Relaxed structures: Cd3SSeTe

In Cd3SSeTe, every Cd atom was replaced by Mg, Zn, Hg or Pb. Each began in the structure of Cd3SSeTe, and the atoms and the lattice relaxed within its symmetry.

Cd3SSeTe (Imm2), relaxed in PBE (Quantum ESPRESSO):
{"group": "Imm2", "cell": {"a": 4.435, "b": 4.436, "c": 18.665}, "sites": [["Cd", "2a", 0, 0, 0.0053], ["Cd", "2a", 0, 0, 0.3416], ["Cd", "2a", 0, 0, 0.6531], ["S", "2b", 0, 0.5, 0.5789], ["Se", "2b", 0, 0.5, 0.9237], ["Te", "2b", 0, 0.5, 0.2474]]}

Hg3SSeTe (Imm2), relaxed in PBE (Quantum ESPRESSO):
{"group": "Imm2", "cell": {"a": 4.475, "b": 4.476, "c": 18.83}, "sites": [["Hg", "2a", 0, 0, 0.0052], ["Hg", "2a", 0, 0, 0.341], ["Hg", "2a", 0, 0, 0.6539], ["S", "2b", 0, 0.5, 0.5791], ["Se", "2b", 0, 0.5, 0.9234], ["Te", "2b", 0, 0.5, 0.2474]]}

Pb3SSeTe (Imm2), unstable to distortion according to a learned potential, relaxed in PBE (Quantum ESPRESSO):
{"group": "Imm2", "cell": {"a": 4.922, "b": 4.934, "c": 20.636}, "sites": [["Pb", "2a", 0, 0, 0.3491], ["Pb", "2a", 0, 0, 0.657], ["Pb", "2a", 0, 0, 0.9937], ["S", "2b", 0, 0.5, 0.9213], ["Se", "2b", 0, 0.5, 0.5758], ["Te", "2b", 0, 0.5, 0.253]]}

Hg3SSeTe (Imm2), held on the lattice of Cd3SSeTe, relaxed in PBE (Quantum ESPRESSO):
{"group": "Imm2", "cell": {"a": 4.435, "b": 4.437, "c": 18.665}, "sites": [["Hg", "2b", 0, 0.5, 0.0053], ["Hg", "2b", 0, 0.5, 0.3411], ["Hg", "2b", 0, 0.5, 0.6536], ["S", "2a", 0, 0, 0.5791], ["Se", "2a", 0, 0, 0.9234], ["Te", "2a", 0, 0, 0.2474]]}
